Relaxed structures: MgCdZnO3

One point defect at a time was put into MgCdZnO3: O vacancy (next to 3 Cd and 3 Zn); Zn vacancy; Cd vacancy. The perfect cell has 24 atoms. Its lattice was held, and the atoms relaxed.

A neutral O vacancy (next to 3 Cd and 3 Zn) in MgCdZnO3 (P3m1), 24-atom cell, relaxed in PBEsol (Quantum ESPRESSO):
{"group": "P3m1", "cell": {"a": 6.197, "c": 7.701}, "sites": [["Cd", "1b", "1/3", "2/3", 0.6584], ["Cd", "3d", 0.3084, 0.1542, 0.6753], ["Mg", "1a", 0, 0, 0.3224], ["Mg", "3d", 0.5013, 0.0026, 0.3275], ["O", "1b", "1/3", "2/3", 0.1688], ["O", "1c", "2/3", "1/3", 0.482], ["O", "3d", 0.0035, 0.5018, 0.8599], ["O", "3d", 0.1685, 0.3369, 0.4614], ["O", "3d", 0.3299, 0.165, 0.1617], ["Zn", "1c", "2/3", "1/3", 0.0065], ["Zn", "3d", 0.1725, 0.345, 0.0152]]}

A neutral Zn vacancy in MgCdZnO3 (P3m1), 24-atom cell, spin-polarized, relaxed in PBEsol (Quantum ESPRESSO):
{"group": "P3m1", "cell": {"a": 6.197, "c": 7.701}, "sites": [["Cd", "1a", 0, 0, 0.656], ["Cd", "3d", 0.0062, 0.5031, 0.6725], ["Mg", "1c", "2/3", "1/3", 0.3279], ["Mg", "3d", 0.1715, 0.343, 0.3113], ["O", "1a", 0, 0, 0.1711], ["O", "1b", "1/3", "2/3", 0.4701], ["O", "1c", "2/3", "1/3", 0.8572], ["O", "3d", 0.1542, 0.3083, 0.8502], ["O", "3d", 0.3321, 0.1661, 0.4757], ["O", "3d", 0.51, 0.0199, 0.1767], ["Zn", "3d", 0.3379, 0.1689, 0.0157]]}
